Relaxed structures: LiMoOsAl

Biaxial strain was applied to LiMoOsAl in the (001) plane. Positive strain is tensile. The atoms and the rest of the lattice relaxed, so that the only stress is the imposed one.

LiMoOsAl (F-43m), relaxed in LDA (VASP):
{"group": "F-43m", "cell": {"a": 5.986}, "sites": [["Al", "4d", 0.25, 0.25, 0.75], ["Li", "4a", 0, 0, 0], ["Mo", "4c", 0.25, 0.25, 0.25], ["Os", "4b", 0, 0, 0.5]]}

LiMoOsAl (F-43m), relaxed in MS0 (VASP):
{"group": "F-43m", "cell": {"a": 6.012}, "sites": [["Al", "4c", 0.25, 0.25, 0.25], ["Li", "4a", 0, 0, 0], ["Mo", "4d", 0.25, 0.25, 0.75], ["Os", "4b", 0, 0, 0.5]]}

LiMoOsAl (F-43m), -2.4% biaxial strain in the (001) plane, relaxed in r2SCAN (our DFT code):
{"group": "I-4m2", "cell": {"a": 4.168, "c": 6.212}, "sites": [["Al", "2c", 0, 0.5, 0.25], ["Li", "2a", 0, 0, 0], ["Mo", "2d", 0, 0.5, 0.75], ["Os", "2b", 0, 0, 0.5]]}

LiMoOsAl (F-43m), -2.4% biaxial strain in the (001) plane, relaxed in PBEsol (our DFT code):
{"group": "I-4m2", "cell": {"a": 4.151, "c": 6.191}, "sites": [["Al", "2c", 0, 0.5, 0.25], ["Li", "2a", 0, 0, 0], ["Mo", "2d", 0, 0.5, 0.75], ["Os", "2b", 0, 0, 0.5]]}

LiMoOsAl (F-43m), -2.4% biaxial strain in the (001) plane, relaxed in LDA (VASP):
{"group": "I-4m2", "cell": {"a": 4.131, "c": 6.166}, "sites": [["Al", "2c", 0, 0.5, 0.25], ["Li", "2a", 0, 0, 0], ["Mo", "2d", 0, 0.5, 0.75], ["Os", "2b", 0, 0, 0.5]]}

LiMoOsAl (F-43m), -2.4% biaxial strain in the (001) plane, relaxed in MS0 (VASP):
{"group": "I-4m2", "cell": {"a": 4.149, "c": 6.188}, "sites": [["Al", "2c", 0, 0.5, 0.25], ["Li", "2a", 0, 0, 0], ["Mo", "2d", 0, 0.5, 0.75], ["Os", "2b", 0, 0, 0.5]]}

LiMoOsAl (F-43m), -2.4% biaxial strain in the (001) plane, relaxed in r2SCAN+SOC (our DFT code):
{"group": "I-4m2", "cell": {"a": 4.168, "c": 6.212}, "sites": [["Al", "2c", 0, 0.5, 0.25], ["Li", "2a", 0, 0, 0], ["Mo", "2d", 0, 0.5, 0.75], ["Os", "2b", 0, 0, 0.5]]}

LiMoOsAl (F-43m), -2.4% biaxial strain in the (001) plane, relaxed in HSE06 (our DFT code):
{"group": "I-4m2", "cell": {"a": 4.149, "c": 6.178}, "sites": [["Al", "2c", 0, 0.5, 0.25], ["Li", "2a", 0, 0, 0], ["Mo", "2d", 0, 0.5, 0.75], ["Os", "2b", 0, 0, 0.5]]}

LiMoOsAl (F-43m), -1.2% biaxial strain in the (001) plane, relaxed in r2SCAN (our DFT code):
{"group": "I-4m2", "cell": {"a": 4.219, "c": 6.121}, "sites": [["Al", "2c", 0, 0.5, 0.25], ["Li", "2a", 0, 0, 0], ["Mo", "2d", 0, 0.5, 0.75], ["Os", "2b", 0, 0, 0.5]]}

LiMoOsAl (F-43m), -1.2% biaxial strain in the (001) plane, relaxed in PBEsol (our DFT code):
{"group": "I-4m2", "cell": {"a": 4.202, "c": 6.099}, "sites": [["Al", "2c", 0, 0.5, 0.25], ["Li", "2a", 0, 0, 0], ["Mo", "2d", 0, 0.5, 0.75], ["Os", "2b", 0, 0, 0.5]]}

LiMoOsAl (F-43m), -1.2% biaxial strain in the (001) plane, relaxed in LDA (VASP):
{"group": "I-4m2", "cell": {"a": 4.182, "c": 6.072}, "sites": [["Al", "2c", 0, 0.5, 0.25], ["Li", "2a", 0, 0, 0], ["Mo", "2d", 0, 0.5, 0.75], ["Os", "2b", 0, 0, 0.5]]}

LiMoOsAl (F-43m), -1.2% biaxial strain in the (001) plane, relaxed in MS0 (VASP):
{"group": "I-4m2", "cell": {"a": 4.2, "c": 6.098}, "sites": [["Al", "2c", 0, 0.5, 0.25], ["Li", "2a", 0, 0, 0], ["Mo", "2d", 0, 0.5, 0.75], ["Os", "2b", 0, 0, 0.5]]}

LiMoOsAl (F-43m), -1.2% biaxial strain in the (001) plane, relaxed in r2SCAN+SOC (our DFT code):
{"group": "I-4m2", "cell": {"a": 4.219, "c": 6.121}, "sites": [["Al", "2c", 0, 0.5, 0.25], ["Li", "2a", 0, 0, 0], ["Mo", "2d", 0, 0.5, 0.75], ["Os", "2b", 0, 0, 0.5]]}

LiMoOsAl (F-43m), -1.2% biaxial strain in the (001) plane, relaxed in HSE06 (our DFT code):
{"group": "I-4m2", "cell": {"a": 4.2, "c": 6.092}, "sites": [["Al", "2c", 0, 0.5, 0.25], ["Li", "2a", 0, 0, 0], ["Mo", "2d", 0, 0.5, 0.75], ["Os", "2b", 0, 0, 0.5]]}

LiMoOsAl (F-43m), +1.2% biaxial strain in the (001) plane, relaxed in r2SCAN (our DFT code):
{"group": "I-4m2", "cell": {"a": 4.321, "c": 5.963}, "sites": [["Al", "2d", 0, 0.5, 0.75], ["Li", "2a", 0, 0, 0], ["Mo", "2c", 0, 0.5, 0.25], ["Os", "2b", 0, 0, 0.5]]}

LiMoOsAl (F-43m), +1.2% biaxial strain in the (001) plane, relaxed in PBEsol (our DFT code):
{"group": "I-4m2", "cell": {"a": 4.304, "c": 5.937}, "sites": [["Al", "2c", 0, 0.5, 0.25], ["Li", "2a", 0, 0, 0], ["Mo", "2d", 0, 0.5, 0.75], ["Os", "2b", 0, 0, 0.5]]}

LiMoOsAl (F-43m), +1.2% biaxial strain in the (001) plane, relaxed in LDA (VASP):
{"group": "I-4m2", "cell": {"a": 4.284, "c": 5.907}, "sites": [["Al", "2c", 0, 0.5, 0.25], ["Li", "2a", 0, 0, 0], ["Mo", "2d", 0, 0.5, 0.75], ["Os", "2b", 0, 0, 0.5]]}

LiMoOsAl (F-43m), +1.2% biaxial strain in the (001) plane, relaxed in MS0 (VASP):
{"group": "I-4m2", "cell": {"a": 4.302, "c": 5.937}, "sites": [["Al", "2c", 0, 0.5, 0.25], ["Li", "2a", 0, 0, 0], ["Mo", "2d", 0, 0.5, 0.75], ["Os", "2b", 0, 0, 0.5]]}

LiMoOsAl (F-43m), +1.2% biaxial strain in the (001) plane, relaxed in r2SCAN+SOC (our DFT code):
{"group": "I-4m2", "cell": {"a": 4.321, "c": 5.963}, "sites": [["Al", "2d", 0, 0.5, 0.75], ["Li", "2a", 0, 0, 0], ["Mo", "2c", 0, 0.5, 0.25], ["Os", "2b", 0, 0, 0.5]]}

LiMoOsAl (F-43m), +1.2% biaxial strain in the (001) plane, relaxed in HSE06 (our DFT code):
{"group": "I-4m2", "cell": {"a": 4.302, "c": 5.937}, "sites": [["Al", "2c", 0, 0.5, 0.25], ["Li", "2a", 0, 0, 0], ["Mo", "2d", 0, 0.5, 0.75], ["Os", "2b", 0, 0, 0.5]]}

LiMoOsAl (F-43m), +2.4% biaxial strain in the (001) plane, relaxed in r2SCAN (our DFT code):
{"group": "I-4m2", "cell": {"a": 4.373, "c": 5.894}, "sites": [["Al", "2c", 0, 0.5, 0.25], ["Li", "2a", 0, 0, 0], ["Mo", "2d", 0, 0.5, 0.75], ["Os", "2b", 0, 0, 0.5]]}

LiMoOsAl (F-43m), +2.4% biaxial strain in the (001) plane, relaxed in PBEsol (our DFT code):
{"group": "I-4m2", "cell": {"a": 4.355, "c": 5.865}, "sites": [["Al", "2c", 0, 0.5, 0.25], ["Li", "2a", 0, 0, 0], ["Mo", "2d", 0, 0.5, 0.75], ["Os", "2b", 0, 0, 0.5]]}

LiMoOsAl (F-43m), +2.4% biaxial strain in the (001) plane, relaxed in LDA (VASP):
{"group": "I-4m2", "cell": {"a": 4.334, "c": 5.833}, "sites": [["Al", "2c", 0, 0.5, 0.25], ["Li", "2a", 0, 0, 0], ["Mo", "2d", 0, 0.5, 0.75], ["Os", "2b", 0, 0, 0.5]]}

LiMoOsAl (F-43m), +2.4% biaxial strain in the (001) plane, relaxed in MS0 (VASP):
{"group": "I-4m2", "cell": {"a": 4.353, "c": 5.867}, "sites": [["Al", "2c", 0, 0.5, 0.25], ["Li", "2a", 0, 0, 0], ["Mo", "2d", 0, 0.5, 0.75], ["Os", "2b", 0, 0, 0.5]]}

LiMoOsAl (F-43m), +2.4% biaxial strain in the (001) plane, relaxed in r2SCAN+SOC (our DFT code):
{"group": "I-4m2", "cell": {"a": 4.373, "c": 5.894}, "sites": [["Al", "2c", 0, 0.5, 0.25], ["Li", "2a", 0, 0, 0], ["Mo", "2d", 0, 0.5, 0.75], ["Os", "2b", 0, 0, 0.5]]}

LiMoOsAl (F-43m), +2.4% biaxial strain in the (001) plane, relaxed in HSE06 (our DFT code):
{"group": "I-4m2", "cell": {"a": 4.353, "c": 5.871}, "sites": [["Al", "2c", 0, 0.5, 0.25], ["Li", "2a", 0, 0, 0], ["Mo", "2d", 0, 0.5, 0.75], ["Os", "2b", 0, 0, 0.5]]}

LiMoOsAl (F-43m), +2.4% biaxial strain in the (001) plane, other dimensions held, relaxed in r2SCAN (our DFT code):
{"group": "I-4m2", "cell": {"a": 4.373, "c": 6.039}, "sites": [["Al", "2c", 0, 0.5, 0.25], ["Li", "2a", 0, 0, 0], ["Mo", "2d", 0, 0.5, 0.75], ["Os", "2b", 0, 0, 0.5]]}

LiMoOsAl (F-43m), +2.4% biaxial strain in the (001) plane, other dimensions held, relaxed in PBEsol (our DFT code):
{"group": "I-4m2", "cell": {"a": 4.355, "c": 6.014}, "sites": [["Al", "2c", 0, 0.5, 0.25], ["Li", "2a", 0, 0, 0], ["Mo", "2d", 0, 0.5, 0.75], ["Os", "2b", 0, 0, 0.5]]}

LiMoOsAl (F-43m), +2.4% biaxial strain in the (001) plane, other dimensions held, relaxed in LDA (VASP):
{"group": "I-4m2", "cell": {"a": 4.334, "c": 5.986}, "sites": [["Al", "2c", 0, 0.5, 0.25], ["Li", "2a", 0, 0, 0], ["Mo", "2d", 0, 0.5, 0.75], ["Os", "2b", 0, 0, 0.5]]}

LiMoOsAl (F-43m), +2.4% biaxial strain in the (001) plane, other dimensions held, relaxed in MS0 (VASP):
{"group": "I-4m2", "cell": {"a": 4.353, "c": 6.012}, "sites": [["Al", "2c", 0, 0.5, 0.25], ["Li", "2a", 0, 0, 0], ["Mo", "2d", 0, 0.5, 0.75], ["Os", "2b", 0, 0, 0.5]]}

LiMoOsAl (F-43m), +2.4% biaxial strain in the (001) plane, other dimensions held, relaxed in r2SCAN+SOC (our DFT code):
{"group": "I-4m2", "cell": {"a": 4.373, "c": 6.039}, "sites": [["Al", "2c", 0, 0.5, 0.25], ["Li", "2a", 0, 0, 0], ["Mo", "2d", 0, 0.5, 0.75], ["Os", "2b", 0, 0, 0.5]]}

LiMoOsAl (F-43m), +2.4% biaxial strain in the (001) plane, other dimensions held, relaxed in HSE06 (our DFT code):
{"group": "I-4m2", "cell": {"a": 4.353, "c": 6.011}, "sites": [["Al", "2c", 0, 0.5, 0.25], ["Li", "2a", 0, 0, 0], ["Mo", "2d", 0, 0.5, 0.75], ["Os", "2b", 0, 0, 0.5]]}
